Computed properties of Li2CdSiSe4 (Pmn21)

This crystal was built from Cu2CdSiSe4 (Pmn21) by replacing Cu by Li.

Method
VASP relaxed the cell in r2SCAN, with PBE PAW potentials (Li_sv, Si, Se, Cd), a 520 eV cutoff, Gaussian smearing of 0.02 eV. That geometry also served for G0W0@HSE06 (VASP). A copy was also relaxed with PBEsol (VASP).

Computing times, on virtual CPUs of a shared Intel Xeon server
Method | k-points | One run
r2SCAN (VASP) | 3×4×4 | 3.9 min on 6 CPUs
PBEsol (VASP) | 3×4×4 | 4.4 min on 1 CPU
HSE06 (VASP) | 2×2×2 | 2.5 min on 12 CPUs
G0W0@HSE06 (VASP) | 1×2×2 | 36 min on 16 CPUs
evGW0@PBEsol (VASP) | 1×2×2 | 24 min on 12 CPUs
One run is the wall time to compute the 16-atom cell from scratch, at fixed geometry with those k-points, plus any analysis of its bands, orbitals and charges, which differs between methods.

The G0W0@HSE06 gap is rough, as its basis and k-mesh aren't fully converged. Optical values are for the mean permittivity over polarisations, from direct transitions, broadened by 0.1 eV or more, and lack excitons, local fields and phonons. They have a k-mesh of their own (4×6×6), which can leave them a few per cent off. For G0W0@HSE06 they come from the transitions of r2SCAN, all moved by the difference between the direct gaps, which can jump by a few tenths of an eV where that gap changes its k-point or its bands. The onset of absorption is not the band gap. In tests on known crystals, it was typically 23% too low in PBEsol and 8% too low in r2SCAN. In tests on transparent crystals, the index at 589 nm was typically 11% too high in PBEsol and 6% too high in r2SCAN.

Structure
data_Li2CdSiSe4
_symmetry_space_group_name_H-M 'Pmn21'
_symmetry_Int_Tables_number 31
_cell_length_a 8.042
_cell_length_b 7.147
_cell_length_c 6.695
_cell_angle_alpha 90
_cell_angle_beta 90
_cell_angle_gamma 90
loop_
_atom_site_label
_atom_site_fract_x
_atom_site_fract_y
_atom_site_fract_z
Si1 0 0.675 0.4941
Li1 0.2454 0.1734 0.4971
Se1 0 0.6943 0.8339
Se2 0 0.3719 0.3923
Se3 0.2736 0.1672 0.8758
Cd1 0 0.3556 0.9926

Properties
Property | r2SCAN | G0W0@HSE06 | PBEsol
Band gap (eV) | 2.46 | 3.68 | 1.93
Formation energy (eV/atom) | −0.980 | n/a | −0.805
Volume per atom (Å³) | 24.05 | n/a | 23.66
Onset of strong absorption (10 per μm), in eV | 3.47 | 4.59 | 3.00
Reflectance at 589 nm (%) | 18.2 | 14.6 | 22.8
Refractive index at 589 nm | 2.49 | 2.23 | 2.82

In r2SCAN the gap is direct; the valence edge is mainly Se p; the conduction edge is mainly Cd s and Se s. The self-consistent evGW0@PBEsol in the program VASP gives a band gap of 3.31 eV.

Stability
At 0 K, the machine-learned potential MACE-MPA-0+D3(BJ) finds no imaginary vibration in a supercell of 64 atoms.